Relaxed structures: BaIrZnIn

One point defect at a time was put into BaIrZnIn: Ba vacancy; Ba interstitial. The perfect cell has 32 atoms. Its lattice was held, and the atoms relaxed.

BaIrZnIn (R3m), relaxed in r2SCAN+rVV10:
{"group": "R3m", "cell": {"a": 4.44, "c": 18.047}, "sites": [["Ba", "3a", 0, 0, 0.9995], ["In", "3a", 0, 0, 0.1918], ["Ir", "3a", 0, 0, 0.8005], ["Zn", "3a", 0, 0, 0.46]]}

A neutral Ba vacancy in BaIrZnIn (R3m), 32-atom cell, relaxed in r2SCAN:
{"group": "R3m", "cell": {"a": 8.919, "c": 36.442}, "sites": [["Ba", "3a", 0, 0, 0.5018], ["Ba", "9b", 0.1671, 0.3341, 0.8319], ["Ba", "9b", 0.1674, 0.3349, 0.3337], ["In", "3a", 0, 0, 0.0864], ["In", "3a", 0, 0, 0.597], ["In", "9b", 0.0089, 0.5045, 0.0963], ["In", "9b", 0.0119, 0.506, 0.5947], ["Ir", "3a", 0, 0, 0.3956], ["Ir", "3a", 0, 0, 0.8947], ["Ir", "9b", 0.0001, 0.5001, 0.902], ["Ir", "9b", 0.0073, 0.5037, 0.4049], ["Zn", "3a", 0, 0, 0.2321], ["Zn", "3a", 0, 0, 0.7323], ["Zn", "9b", 0.0015, 0.5007, 0.7297], ["Zn", "9b", 0.0017, 0.5008, 0.2291]]}

A neutral Ba vacancy in BaIrZnIn (R3m), 32-atom cell, relaxed in PBEsol:
{"group": "R3m", "cell": {"a": 8.868, "c": 35.583}, "sites": [["Ba", "3a", 0, 0, 0.5016], ["Ba", "9b", 0.1676, 0.3353, 0.3336], ["Ba", "9b", 0.1678, 0.3356, 0.8321], ["In", "3a", 0, 0, 0.0874], ["In", "3a", 0, 0, 0.5977], ["In", "9b", 0.0092, 0.5046, 0.0968], ["In", "9b", 0.0141, 0.507, 0.5956], ["Ir", "3a", 0, 0, 0.3956], ["Ir", "3a", 0, 0, 0.894], ["Ir", "9b", 0.0003, 0.5001, 0.9022], ["Ir", "9b", 0.0073, 0.5036, 0.4047], ["Zn", "3a", 0, 0, 0.2328], ["Zn", "3a", 0, 0, 0.7317], ["Zn", "9b", 0.002, 0.501, 0.2283], ["Zn", "9b", 0.0026, 0.5013, 0.7287]]}

A neutral Ba interstitial in BaIrZnIn (R3m), 32-atom cell, relaxed in r2SCAN:
{"group": "R3m", "cell": {"a": 8.919, "c": 36.442}, "sites": [["Ba", "3a", 0, 0, 0.0011], ["Ba", "3a", 0, 0, 0.5], ["Ba", "3a", 0, 0, 0.8083], ["Ba", "9b", 0.003, 0.5015, 0.9986], ["Ba", "9b", 0.1928, 0.3856, 0.838], ["In", "3a", 0, 0, 0.0945], ["In", "3a", 0, 0, 0.5953], ["In", "9b", 0.0154, 0.5077, 0.5963], ["In", "9b", 0.0169, 0.5084, 0.0945], ["Ir", "3a", 0, 0, 0.3949], ["Ir", "3a", 0, 0, 0.8952], ["Ir", "9b", 0.002, 0.501, 0.9028], ["Ir", "9b", 0.0035, 0.5018, 0.4005], ["Zn", "3a", 0, 0, 0.2419], ["Zn", "3a", 0, 0, 0.7231], ["Zn", "9b", 0.0002, 0.5001, 0.2268], ["Zn", "9b", 0.0042, 0.5021, 0.7288]]}

A neutral Ba interstitial in BaIrZnIn (R3m), 32-atom cell, relaxed in PBEsol:
{"group": "R3m", "cell": {"a": 8.868, "c": 35.583}, "sites": [["Ba", "3a", 0, 0, 0.0007], ["Ba", "3a", 0, 0, 0.4999], ["Ba", "3a", 0, 0, 0.8099], ["Ba", "9b", 0.003, 0.5015, 0.9988], ["Ba", "9b", 0.1931, 0.3861, 0.8373], ["In", "3a", 0, 0, 0.0946], ["In", "3a", 0, 0, 0.5958], ["In", "9b", 0.0143, 0.5072, 0.5967], ["In", "9b", 0.0156, 0.5078, 0.0954], ["Ir", "3a", 0, 0, 0.3948], ["Ir", "3a", 0, 0, 0.8962], ["Ir", "9b", 0.0015, 0.5008, 0.9026], ["Ir", "9b", 0.0036, 0.5018, 0.4006], ["Zn", "3a", 0, 0, 0.2417], ["Zn", "3a", 0, 0, 0.723], ["Zn", "9b", 0.0002, 0.5001, 0.2257], ["Zn", "9b", 0.0035, 0.5018, 0.7284]]}

A neutral Ba interstitial in BaIrZnIn (R3m), 32-atom cell, relaxed in r2SCAN+rVV10:
{"group": "R3m", "cell": {"a": 8.88, "c": 36.093}, "sites": [["Ba", "3a", 0, 0, 0.0007], ["Ba", "3a", 0, 0, 0.4998], ["Ba", "3a", 0, 0, 0.8093], ["Ba", "9b", 0.0028, 0.5014, 0.9986], ["Ba", "9b", 0.1935, 0.3869, 0.8374], ["In", "3a", 0, 0, 0.0943], ["In", "3a", 0, 0, 0.5955], ["In", "9b", 0.0149, 0.5075, 0.5964], ["In", "9b", 0.0162, 0.5081, 0.095], ["Ir", "3a", 0, 0, 0.3949], ["Ir", "3a", 0, 0, 0.8957], ["Ir", "9b", 0.0018, 0.5009, 0.9027], ["Ir", "9b", 0.0037, 0.5019, 0.4005], ["Zn", "3a", 0, 0, 0.2421], ["Zn", "3a", 0, 0, 0.7233], ["Zn", "9b", 0.0002, 0.5001, 0.2264], ["Zn", "9b", 0.0038, 0.5019, 0.7288]]}
